Relaxed structures: CdZn4S2Te3

In CdZn4S2Te3, a fraction x of the Zn atoms was replaced by Mg. Every composition used one cell of 10 atoms with 4 of these sites, and the atoms and the lattice relaxed.

CdZn4S2Te3 (Cm), relaxed in r2SCAN (our DFT code):
{"group": "Cm", "cell": {"a": 13.809, "b": 4.198, "c": 10.2, "beta": 119.12}, "sites": [["Cd", "2a", 0.4825, 0.5, 0.4676], ["S", "2a", 0.3038, 0.5, 0.9618], ["S", "2a", 0.3833, 0, 0.3175], ["Te", "2a", 0.0052, 0, 0.7574], ["Te", "2a", 0.0964, 0.5, 0.1513], ["Te", "2a", 0.2109, 0, 0.5626], ["Zn", "2a", 0.1181, 0.5, 0.9075], ["Zn", "2a", 0.2093, 0, 0.3025], ["Zn", "2a", 0.3056, 0.5, 0.733], ["Zn", "2a", 0.3849, 0, 0.0888]]}

CdZn4S2Te3 (Cm), relaxed in SOGGA (VASP):
{"group": "Cm", "cell": {"a": 13.654, "b": 4.15, "c": 10.086, "beta": 119.18}, "sites": [["Cd", "2a", 0.4824, 0.5, 0.4673], ["S", "2a", 0.3043, 0.5, 0.9628], ["S", "2a", 0.3837, 0, 0.3176], ["Te", "2a", 0.0046, 0, 0.7566], ["Te", "2a", 0.0962, 0.5, 0.1509], ["Te", "2a", 0.2108, 0, 0.5627], ["Zn", "2a", 0.1182, 0.5, 0.9072], ["Zn", "2a", 0.2097, 0, 0.3029], ["Zn", "2a", 0.3053, 0.5, 0.7338], ["Zn", "2a", 0.3847, 0, 0.0881]]}

CdZn4S2Te3 (Cm), relaxed in r2SCAN+rVV10 (our DFT code):
{"group": "Cm", "cell": {"a": 13.74, "b": 4.177, "c": 10.149, "beta": 119.13}, "sites": [["Cd", "2a", 0.4823, 0.5, 0.467], ["S", "2a", 0.3041, 0.5, 0.9623], ["S", "2a", 0.3832, 0, 0.3172], ["Te", "2a", 0.0052, 0, 0.7571], ["Te", "2a", 0.0963, 0.5, 0.1514], ["Te", "2a", 0.2109, 0, 0.5629], ["Zn", "2a", 0.1182, 0.5, 0.9076], ["Zn", "2a", 0.2093, 0, 0.3029], ["Zn", "2a", 0.3058, 0.5, 0.7335], ["Zn", "2a", 0.3847, 0, 0.0882]]}

CdMgZn3S2Te3 (Cm), relaxed in PBEsol (our DFT code):
{"group": "Cm", "cell": {"a": 13.863, "b": 4.221, "c": 10.221, "beta": 119.2}, "sites": [["Cd", "2a", 0.0153, 0, 0.5253], ["Mg", "2a", 0.1185, 0.5, 0.9145], ["S", "2a", 0.1109, 0.5, 0.6699], ["S", "2a", 0.2034, 0, 0.0504], ["Te", "2a", 0.2907, 0.5, 0.4405], ["Te", "2a", 0.395, 0, 0.8446], ["Te", "2a", 0.4972, 0.5, 0.2409], ["Zn", "2a", 0.1981, 0, 0.2748], ["Zn", "2a", 0.2857, 0.5, 0.6944], ["Zn", "2a", 0.3853, 0, 0.0947]]}

CdMgZn3S2Te3 (Cm), relaxed in SOGGA (VASP):
{"group": "Cm", "cell": {"a": 13.816, "b": 4.209, "c": 10.186, "beta": 119.21}, "sites": [["Cd", "2a", 0.0153, 0, 0.5254], ["Mg", "2a", 0.1188, 0.5, 0.9151], ["S", "2a", 0.1109, 0.5, 0.6702], ["S", "2a", 0.2034, 0, 0.0503], ["Te", "2a", 0.2905, 0.5, 0.4404], ["Te", "2a", 0.3951, 0, 0.8445], ["Te", "2a", 0.4972, 0.5, 0.2407], ["Zn", "2a", 0.1981, 0, 0.2745], ["Zn", "2a", 0.2856, 0.5, 0.6945], ["Zn", "2a", 0.3852, 0, 0.0945]]}

CdMgZn3S2Te3 (Cm), relaxed in r2SCAN+rVV10 (our DFT code):
{"group": "Cm", "cell": {"a": 13.891, "b": 4.23, "c": 10.245, "beta": 119.15}, "sites": [["Cd", "2a", 0.0158, 0, 0.5262], ["Mg", "2a", 0.1185, 0.5, 0.9149], ["S", "2a", 0.1119, 0.5, 0.672], ["S", "2a", 0.2025, 0, 0.0491], ["Te", "2a", 0.2903, 0.5, 0.4399], ["Te", "2a", 0.3958, 0, 0.8446], ["Te", "2a", 0.4966, 0.5, 0.2407], ["Zn", "2a", 0.1976, 0, 0.2741], ["Zn", "2a", 0.2862, 0.5, 0.6945], ["Zn", "2a", 0.3849, 0, 0.094]]}

CdMg2Zn2S2Te3 (Cm), relaxed in r2SCAN (our DFT code):
{"group": "Cm", "cell": {"a": 14.136, "b": 4.269, "c": 10.502, "beta": 119.73}, "sites": [["Cd", "2a", 0.0139, 0, 0.5309], ["Mg", "2a", 0.1922, 0, 0.2559], ["Mg", "2a", 0.2906, 0.5, 0.7038], ["S", "2a", 0.1095, 0.5, 0.6781], ["S", "2a", 0.1977, 0, 0.0254], ["Te", "2a", 0.2912, 0.5, 0.4408], ["Te", "2a", 0.4145, 0, 0.8664], ["Te", "2a", 0.4907, 0.5, 0.2468], ["Zn", "2a", 0.1158, 0.5, 0.9047], ["Zn", "2a", 0.384, 0, 0.0972]]}

CdMg2Zn2S2Te3 (Cm), relaxed in PBEsol (our DFT code):
{"group": "Cm", "cell": {"a": 14.055, "b": 4.231, "c": 10.453, "beta": 119.88}, "sites": [["Cd", "2a", 0.4865, 0.5, 0.4691], ["Mg", "2a", 0.2098, 0, 0.296], ["Mg", "2a", 0.3082, 0.5, 0.7464], ["S", "2a", 0.3023, 0.5, 0.9772], ["S", "2a", 0.3922, 0, 0.3231], ["Te", "2a", 0.0089, 0, 0.7514], ["Te", "2a", 0.084, 0.5, 0.1307], ["Te", "2a", 0.2086, 0, 0.559], ["Zn", "2a", 0.1155, 0.5, 0.9015], ["Zn", "2a", 0.384, 0, 0.0956]]}

CdMg2Zn2S2Te3 (Cm), relaxed in SOGGA (VASP):
{"group": "Cm", "cell": {"a": 14.016, "b": 4.216, "c": 10.426, "beta": 119.93}, "sites": [["Cd", "2a", 0.0135, 0, 0.5312], ["Mg", "2a", 0.1912, 0, 0.2521], ["Mg", "2a", 0.29, 0.5, 0.7041], ["S", "2a", 0.1078, 0.5, 0.6773], ["S", "2a", 0.1976, 0, 0.0219], ["Te", "2a", 0.291, 0.5, 0.4407], ["Te", "2a", 0.4167, 0, 0.8702], ["Te", "2a", 0.4911, 0.5, 0.249], ["Zn", "2a", 0.1164, 0.5, 0.9049], ["Zn", "2a", 0.3846, 0, 0.0987]]}

CdMg2Zn2S2Te3 (Cm), relaxed in r2SCAN+rVV10 (our DFT code):
{"group": "Cm", "cell": {"a": 14.076, "b": 4.248, "c": 10.459, "beta": 119.78}, "sites": [["Cd", "2a", 0.486, 0.5, 0.4686], ["Mg", "2a", 0.2095, 0, 0.2965], ["Mg", "2a", 0.3082, 0.5, 0.7451], ["S", "2a", 0.3025, 0.5, 0.9754], ["S", "2a", 0.3906, 0, 0.3218], ["Te", "2a", 0.0092, 0, 0.7525], ["Te", "2a", 0.0852, 0.5, 0.1332], ["Te", "2a", 0.209, 0, 0.5595], ["Zn", "2a", 0.1159, 0.5, 0.9025], ["Zn", "2a", 0.384, 0, 0.0949]]}

CdMg3ZnS2Te3 (Cm), relaxed in PBEsol (our DFT code):
{"group": "Cm", "cell": {"a": 14.316, "b": 4.273, "c": 10.538, "beta": 120.26}, "sites": [["Cd", "2a", 0.483, 0.5, 0.4618], ["Mg", "2a", 0.1191, 0.5, 0.9033], ["Mg", "2a", 0.2118, 0, 0.3034], ["Mg", "2a", 0.3071, 0.5, 0.7432], ["S", "2a", 0.3117, 0.5, 0.9793], ["S", "2a", 0.3887, 0, 0.3196], ["Te", "2a", 0.0871, 0.5, 0.1423], ["Te", "2a", 0.2034, 0, 0.5601], ["Te", "2a", 0.4991, 0.5, 0.7379], ["Zn", "2a", 0.3889, 0, 0.0991]]}

CdMg3ZnS2Te3 (Cm), relaxed in SOGGA (VASP):
{"group": "Cm", "cell": {"a": 14.287, "b": 4.258, "c": 10.514, "beta": 120.34}, "sites": [["Cd", "2a", 0.0171, 0, 0.5389], ["Mg", "2a", 0.1925, 0, 0.2556], ["Mg", "2a", 0.288, 0.5, 0.6963], ["Mg", "2a", 0.3806, 0, 0.0966], ["S", "2a", 0.1115, 0.5, 0.681], ["S", "2a", 0.1879, 0, 0.0197], ["Te", "2a", 0.0012, 0, 0.2628], ["Te", "2a", 0.2965, 0.5, 0.4396], ["Te", "2a", 0.4134, 0, 0.8582], ["Zn", "2a", 0.1114, 0.5, 0.9013]]}

CdMg3ZnS2Te3 (Cm), relaxed in r2SCAN+rVV10 (our DFT code):
{"group": "Cm", "cell": {"a": 14.323, "b": 4.293, "c": 10.539, "beta": 120.2}, "sites": [["Cd", "2a", 0.483, 0.5, 0.4616], ["Mg", "2a", 0.1192, 0.5, 0.904], ["Mg", "2a", 0.2111, 0, 0.3033], ["Mg", "2a", 0.3074, 0.5, 0.7422], ["S", "2a", 0.3108, 0.5, 0.9773], ["S", "2a", 0.3873, 0, 0.3187], ["Te", "2a", 0.0004, 0, 0.7401], ["Te", "2a", 0.0879, 0.5, 0.1437], ["Te", "2a", 0.2044, 0, 0.5608], ["Zn", "2a", 0.3886, 0, 0.0982]]}

CdMg4S2Te3 (Cm), relaxed in PBEsol (our DFT code):
{"group": "Cm", "cell": {"a": 14.456, "b": 4.346, "c": 10.63, "beta": 120.41}, "sites": [["Cd", "2a", 0.0167, 0, 0.5321], ["Mg", "2a", 0.1131, 0.5, 0.9038], ["Mg", "2a", 0.197, 0, 0.2654], ["Mg", "2a", 0.2847, 0.5, 0.6935], ["Mg", "2a", 0.3832, 0, 0.0993], ["S", "2a", 0.1075, 0.5, 0.6694], ["S", "2a", 0.1938, 0, 0.0321], ["Te", "2a", 0.0019, 0, 0.2588], ["Te", "2a", 0.2987, 0.5, 0.4422], ["Te", "2a", 0.4035, 0, 0.8536]]}

CdMg4S2Te3 (Cm), relaxed in SOGGA (VASP):
{"group": "Cm", "cell": {"a": 14.427, "b": 4.337, "c": 10.606, "beta": 120.53}, "sites": [["Cd", "2a", 0.0169, 0, 0.5329], ["Mg", "2a", 0.1135, 0.5, 0.9041], ["Mg", "2a", 0.1966, 0, 0.2644], ["Mg", "2a", 0.2844, 0.5, 0.6931], ["Mg", "2a", 0.383, 0, 0.0993], ["S", "2a", 0.1075, 0.5, 0.6697], ["S", "2a", 0.1934, 0, 0.0313], ["Te", "2a", 0.0021, 0, 0.2595], ["Te", "2a", 0.2987, 0.5, 0.4418], ["Te", "2a", 0.4038, 0, 0.8538]]}

CdMg4S2Te3 (Cm), relaxed in r2SCAN+rVV10 (our DFT code):
{"group": "Cm", "cell": {"a": 14.455, "b": 4.357, "c": 10.63, "beta": 120.3}, "sites": [["Cd", "2a", 0.0168, 0, 0.5325], ["Mg", "2a", 0.1135, 0.5, 0.9048], ["Mg", "2a", 0.1965, 0, 0.2656], ["Mg", "2a", 0.2854, 0.5, 0.6938], ["Mg", "2a", 0.3829, 0, 0.0982], ["S", "2a", 0.109, 0.5, 0.6713], ["S", "2a", 0.1941, 0, 0.0329], ["Te", "2a", 0.0007, 0, 0.257], ["Te", "2a", 0.2976, 0.5, 0.4413], ["Te", "2a", 0.4035, 0, 0.8526]]}
